Crystal record: Ti2WRu3 (Cmmm)

Ti2WRu3 was built from Nb2WRu3 (Cmmm; itself made from NbRu by substitution) by replacing Nb by Ti.

Structure relaxed by PBE in the program GPAW. Also run on that structure: SCAN (VASP). Relaxed separately: the machine-learned potential SevenNet-0.

Computing times, on virtual CPUs of a shared server
Method | k-points | One run
PBE (GPAW) | 10×10×11 | 1.8 min on 8 CPUs
SCAN (VASP) | 10×10×11 | not given
SevenNet-0 | n/a | under 1 s on 1 CPU
One run is the wall time to compute the 6-atom cell from scratch, at fixed geometry with those k-points, plus any analysis of its bands, orbitals and charges, which differs between methods.

The cell's proportions changed by 24% as it relaxed. A machine-learned potential finds that this structure, once disturbed, distorts and gains at least 11 meV per atom. The density of states is a broadened average over interpolated bands, and can be 20% or more from the value at the Fermi level itself. A review of the runs doubts the density of states, as the k-mesh, or the interpolation on it, may be too coarse.

Orthorhombic, Cmmm (No. 65), with a = 4.403 Å, b = 13.230 Å, c = 3.045 Å
Ti 4i (0, 0.3349, 0)
Ru 4j (0, 0.1694, 1/2), 2c (0, 1/2, 1/2)
W 2a (0, 0, 0)

Property | Method and value
Formation energy (eV/atom) | PBE gives −0.375, SevenNet-0 gives −0.477
Volume per atom (Å³) | PBE gives 14.78, SevenNet-0 gives 14.89
Bulk modulus (GPa) | SevenNet-0 gives 235
Density of states at E_F (states/eV per atom) | PBE gives 1.02, SCAN gives 0.91

It has no band gap in PBE, and the states at the Fermi level are mainly Ru d, W d and Ti d.

At 0 K, SevenNet-0 finds no imaginary vibration in a supercell of 24 atoms.